Relaxed structures: K2Sn2CTe

Films of K2Sn2CTe with (11-20) faces were cut to different thicknesses. Each has the bulk's composition, and bare surfaces. Indices refer to the conventional cell of the ordered crystal (P3m1). The in-plane lattice was held at the bulk's, and all atoms relaxed.

The (11-20) surface of K2Sn2CTe (P3m1), 3.8 Å film, relaxed in PBEsol (GPAW):
12
Lattice="13.0688 0 0 0 6.6015 0 0 0 14.9125" pbc="T T F"
Te 11.068 5.47 5.774
K 12.566 2.169 5.914
K 5.926 5.533 6.159
Sn 3.118 2.232 6.664
Sn 9.355 0.517 7.459
C 4.113 0.582 7.457
Sn 9.355 3.818 7.453
C 4.113 3.883 7.456
Sn 3.118 5.533 8.248
K 5.926 2.233 8.754
K 12.566 5.47 8.998
Te 11.068 2.169 9.138

The (11-20) surface of K2Sn2CTe (P3m1), 5.7 Å film, relaxed in PBEsol (GPAW):
18
Lattice="13.0688 0 0 0 6.6015 0 0 0 16.8249" pbc="T T F"
K 4.923 6.315 5.371
K 0.838 0.963 5.525
Te 10.522 5.049 6.102
C 3.35 1.535 6.61
Sn 3.093 3.63 6.572
Sn 9.895 2.3 6.835
Sn 3.354 0.403 8.412
Te 12.254 1.749 8.412
K 5.953 2.853 8.412
C 3.513 4.802 8.412
K 0.026 4.936 8.412
Sn 8.888 5.086 8.412
Sn 9.895 2.3 9.99
C 3.35 1.535 10.215
Sn 3.093 3.63 10.252
Te 10.522 5.049 10.723
K 0.838 0.963 11.3
K 4.923 6.315 11.454
